Computed properties of MnOsSe2 (P-4m2)

This crystal was modelled from MnRuSe2 (P-4m2) by replacing Ru by Os.

The geometry is from rev-vdW-DF2 (VASP, 500 eV cutoff) under symmetry constraints. Single-point runs followed with MS0 (VASP).

Computing times, on virtual CPUs of a shared Intel Xeon server
Method | k-points | One run
rev-vdW-DF2 (VASP) | 11×11×7 | not given
MS0 (VASP) | 11×11×7 | not given
PBEsol+DMFT (w2dynamics) | 14×14×10 | 7.6 min on 8 CPUs
One run is the wall time to compute the 4-atom cell from scratch, at fixed geometry with those k-points, plus any analysis of its bands, orbitals and charges, which differs between methods. DMFT's k-points and times are for primitive cells, which can have fewer atoms, and one run covers its bands and all the iterations of its loop.

The formation energy's elemental references include antiferromagnetic fcc Mn. The anisotropy is the energy with the spins across an axis, as a mean over such directions, less that with them along it. Here that axis is the crystal's main axis of symmetry. It is the spin-orbit part alone, with no dipolar or shape energy, for a perfectly ordered crystal at 0 K, from the magnetic force theorem on a finer k-mesh than the one listed (in the first method, 17×17×11). In tests on 17 metals, PBEsol gave the measured sign for 16, but came within a factor of two for only 10. A semiconductor whose gap it closes can get the wrong sign, as MnTe did. MS0 is the first meta-GGA “made simple”. Bulk MnOsSe2 was computed with parallel spins. At its relaxed geometry under rev-vdW-DF2, one antiparallel start ends about 145 meV per magnetic atom higher, and no other order was tried.

data_MnOsSe2
_symmetry_space_group_name_H-M 'P-4m2'
_symmetry_Int_Tables_number 115
_cell_length_a 3.747
_cell_length_b 3.747
_cell_length_c 5.668
_cell_angle_alpha 90
_cell_angle_beta 90
_cell_angle_gamma 90
loop_
_atom_site_label
_atom_site_fract_x
_atom_site_fract_y
_atom_site_fract_z
Mn1 0 0 0
Se1 0 0.5 0.2798
Os1 0.5 0.5 0

Property | rev-vdW-DF2 | MS0
Formation energy (eV/atom) | −0.024 | n/a
Spin moment per atom (μB) | 0.52 | 0.62
Volume per atom (Å³) | 19.89 | n/a
Magnetocrystalline anisotropy (positive for an easy axis), in meV/atom | −0.813 | n/a

It has no band gap in rev-vdW-DF2, and the states at the Fermi level are mainly Mn d and Os d. The hybrid HSE06+D3(BJ) in the program VASP has no result, as it failed a test of convergence. Dynamical mean-field theory (PBEsol+DMFT in w2dynamics; U = 6 eV and J = 0.76 eV on Mn d; a static U of 3 eV on Se p) describes the paramagnet at 600 K. Such results depend on U and J, and some true Mott insulators stay metals. The paramagnet is a bad metal, in which d electrons of Mn scatter too strongly to form quasiparticles, so it has no mass enhancement. It has unscreened d moments of up to 2.6 μB.